Relaxed structures: HfSiO4

A uniaxial stress strained HfSiO4 along [110]. Positive strain is tensile. Indices refer to the conventional cell of the ordered crystal (F-43m). The atoms and the rest of the lattice relaxed, so that the only stress is the imposed one.

HfSiO4 (F-43m), relaxed in r2SCAN (our DFT code):
{"group": "F-43m", "cell": {"a": 8.197}, "sites": [["Hf", "4b", 0, 0, 0.5], ["O", "16e", 0.136, 0.136, 0.636], ["Si", "4d", 0.25, 0.25, 0.75]]}

HfSiO4 (F-43m), relaxed in SCAN+rVV10 (VASP):
{"group": "F-43m", "cell": {"a": 8.151}, "sites": [["Hf", "4b", 0, 0, 0.5], ["O", "16e", 0.1355, 0.1355, 0.3645], ["Si", "4c", 0.25, 0.25, 0.25]]}

HfSiO4 (F-43m), relaxed in AM05 (SIESTA):
{"group": "F-43m", "cell": {"a": 8.216}, "sites": [["Hf", "4b", 0, 0, 0.5], ["O", "16e", 0.1351, 0.1351, 0.6351], ["Si", "4d", 0.25, 0.25, 0.75]]}

HfSiO4 (F-43m), -2.4% uniaxial strain along [110], relaxed in r2SCAN (our DFT code):
{"group": "Imm2", "cell": {"a": 5.657, "b": 5.815, "c": 8.325}, "sites": [["Hf", "2a", 0, 0, 0.4967], ["O", "4c", 0.2304, 0.5, 0.1371], ["O", "4d", 0, 0.2727, 0.3637], ["Si", "2b", 0, 0.5, 0.2517]]}

HfSiO4 (F-43m), -2.4% uniaxial strain along [110], relaxed in PBEsol (our DFT code):
{"group": "Imm2", "cell": {"a": 5.663, "b": 5.822, "c": 8.333}, "sites": [["Hf", "2a", 0, 0, 0.4967], ["O", "4c", 0.231, 0.5, 0.1367], ["O", "4d", 0, 0.2721, 0.3641], ["Si", "2b", 0, 0.5, 0.2518]]}

HfSiO4 (F-43m), -2.4% uniaxial strain along [110], relaxed in SCAN+rVV10 (VASP):
{"group": "Imm2", "cell": {"a": 5.626, "b": 5.782, "c": 8.28}, "sites": [["Hf", "2a", 0, 0, 0.4967], ["O", "4c", 0.2312, 0.5, 0.1365], ["O", "4d", 0, 0.2718, 0.3642], ["Si", "2b", 0, 0.5, 0.2518]]}

HfSiO4 (F-43m), -2.4% uniaxial strain along [110], relaxed in AM05 (SIESTA):
{"group": "Imm2", "cell": {"a": 5.67, "b": 5.828, "c": 8.345}, "sites": [["Hf", "2a", 0, 0, 0.4967], ["O", "4c", 0.2321, 0.5, 0.1361], ["O", "4d", 0, 0.2709, 0.3646], ["Si", "2b", 0, 0.5, 0.2518]]}

HfSiO4 (F-43m), -1.2% uniaxial strain along [110], relaxed in r2SCAN (our DFT code):
{"group": "Imm2", "cell": {"a": 5.727, "b": 5.806, "c": 8.262}, "sites": [["Hf", "2a", 0, 0, 0.4983], ["O", "4c", 0.2292, 0.5, 0.1366], ["O", "4d", 0, 0.2724, 0.3638], ["Si", "2b", 0, 0.5, 0.2509]]}

HfSiO4 (F-43m), -1.2% uniaxial strain along [110], relaxed in PBEsol (our DFT code):
{"group": "Imm2", "cell": {"a": 5.733, "b": 5.813, "c": 8.271}, "sites": [["Hf", "2a", 0, 0, 0.4983], ["O", "4c", 0.2299, 0.5, 0.1362], ["O", "4d", 0, 0.2717, 0.3642], ["Si", "2b", 0, 0.5, 0.2509]]}

HfSiO4 (F-43m), -1.2% uniaxial strain along [110], relaxed in SCAN+rVV10 (VASP):
{"group": "Imm2", "cell": {"a": 5.695, "b": 5.773, "c": 8.216}, "sites": [["Hf", "2a", 0, 0, 0.4983], ["O", "4c", 0.2301, 0.5, 0.136], ["O", "4d", 0, 0.2715, 0.3643], ["Si", "2b", 0, 0.5, 0.2509]]}

HfSiO4 (F-43m), -1.2% uniaxial strain along [110], relaxed in AM05 (SIESTA):
{"group": "Imm2", "cell": {"a": 5.74, "b": 5.819, "c": 8.282}, "sites": [["Hf", "2a", 0, 0, 0.4983], ["O", "4c", 0.231, 0.5, 0.1356], ["O", "4d", 0, 0.2705, 0.3648], ["Si", "2b", 0, 0.5, 0.2509]]}

HfSiO4 (F-43m), +1.2% uniaxial strain along [110], relaxed in r2SCAN (our DFT code):
{"group": "Imm2", "cell": {"a": 5.787, "b": 5.866, "c": 8.131}, "sites": [["Hf", "2a", 0, 0, 0.5017], ["O", "4c", 0.2284, 0.5, 0.8642], ["O", "4d", 0, 0.2731, 0.6354], ["Si", "2b", 0, 0.5, 0.7491]]}

HfSiO4 (F-43m), +1.2% uniaxial strain along [110], relaxed in PBEsol (our DFT code):
{"group": "Imm2", "cell": {"a": 5.793, "b": 5.872, "c": 8.14}, "sites": [["Hf", "2a", 0, 0, 0.4983], ["O", "4c", 0.2291, 0.5, 0.1355], ["O", "4d", 0, 0.2724, 0.3649], ["Si", "2b", 0, 0.5, 0.2509]]}

HfSiO4 (F-43m), +1.2% uniaxial strain along [110], relaxed in AM05 (SIESTA):
{"group": "Imm2", "cell": {"a": 5.801, "b": 5.879, "c": 8.148}, "sites": [["Hf", "2a", 0, 0, 0.4983], ["O", "4c", 0.2303, 0.5, 0.1349], ["O", "4d", 0, 0.2712, 0.3655], ["Si", "2b", 0, 0.5, 0.251]]}

HfSiO4 (F-43m), +2.4% uniaxial strain along [110], relaxed in r2SCAN (our DFT code):
{"group": "Imm2", "cell": {"a": 5.778, "b": 5.936, "c": 8.062}, "sites": [["Hf", "2a", 0, 0, 0.4965], ["O", "4c", 0.2288, 0.5, 0.1356], ["O", "4d", 0, 0.2742, 0.3652], ["Si", "2b", 0, 0.5, 0.2518]]}

HfSiO4 (F-43m), +2.4% uniaxial strain along [110], relaxed in PBEsol (our DFT code):
{"group": "Imm2", "cell": {"a": 5.783, "b": 5.942, "c": 8.072}, "sites": [["Hf", "2a", 0, 0, 0.4965], ["O", "4c", 0.2295, 0.5, 0.1353], ["O", "4d", 0, 0.2735, 0.3655], ["Si", "2b", 0, 0.5, 0.2519]]}

HfSiO4 (F-43m), +2.4% uniaxial strain along [110], relaxed in AM05 (SIESTA):
{"group": "Imm2", "cell": {"a": 5.791, "b": 5.949, "c": 8.08}, "sites": [["Hf", "2a", 0, 0, 0.4965], ["O", "4c", 0.2306, 0.5, 0.1347], ["O", "4d", 0, 0.2723, 0.3661], ["Si", "2b", 0, 0.5, 0.2519]]}

HfSiO4 (F-43m), +2.4% uniaxial strain along [110], other dimensions held, relaxed in r2SCAN (our DFT code):
{"group": "Imm2", "cell": {"a": 5.796, "b": 5.936, "c": 8.197}, "sites": [["Hf", "2a", 0, 0, 0.4972], ["O", "4c", 0.2289, 0.5, 0.136], ["O", "4d", 0, 0.2736, 0.3646], ["Si", "2b", 0, 0.5, 0.2516]]}

HfSiO4 (F-43m), +2.4% uniaxial strain along [110], other dimensions held, relaxed in PBEsol (our DFT code):
{"group": "Imm2", "cell": {"a": 5.803, "b": 5.942, "c": 8.206}, "sites": [["Hf", "2a", 0, 0, 0.4971], ["O", "4c", 0.2296, 0.5, 0.1357], ["O", "4d", 0, 0.2729, 0.365], ["Si", "2b", 0, 0.5, 0.2516]]}

HfSiO4 (F-43m), +2.4% uniaxial strain along [110], other dimensions held, relaxed in SCAN+rVV10 (VASP):
{"group": "Imm2", "cell": {"a": 5.764, "b": 5.902, "c": 8.152}, "sites": [["Hf", "2a", 0, 0, 0.4972], ["O", "4c", 0.2298, 0.5, 0.1355], ["O", "4d", 0, 0.2726, 0.3651], ["Si", "2b", 0, 0.5, 0.2517]]}

HfSiO4 (F-43m), +2.4% uniaxial strain along [110], other dimensions held, relaxed in AM05 (SIESTA):
{"group": "Imm2", "cell": {"a": 5.81, "b": 5.949, "c": 8.216}, "sites": [["Hf", "2a", 0, 0, 0.4971], ["O", "4c", 0.2308, 0.5, 0.135], ["O", "4d", 0, 0.2716, 0.3656], ["Si", "2b", 0, 0.5, 0.2517]]}
